Relaxed structures: PbTe

Films of PbTe with (001) faces were cut to different thicknesses. Each has the bulk's composition, and bare surfaces. The in-plane lattice was held at the bulk's, and all atoms relaxed.

The (001) surface of PbTe (Fm-3m), 6.6 Å film, relaxed in PBE (GPAW):
4
Lattice="4.6351 0 0 0 4.6351 0 0 0 16.277" pbc="T T F"
Te 2.318 2.318 6.462
Pb 0 0 6.789
Pb 2.318 2.318 9.488
Te 0 0 9.815
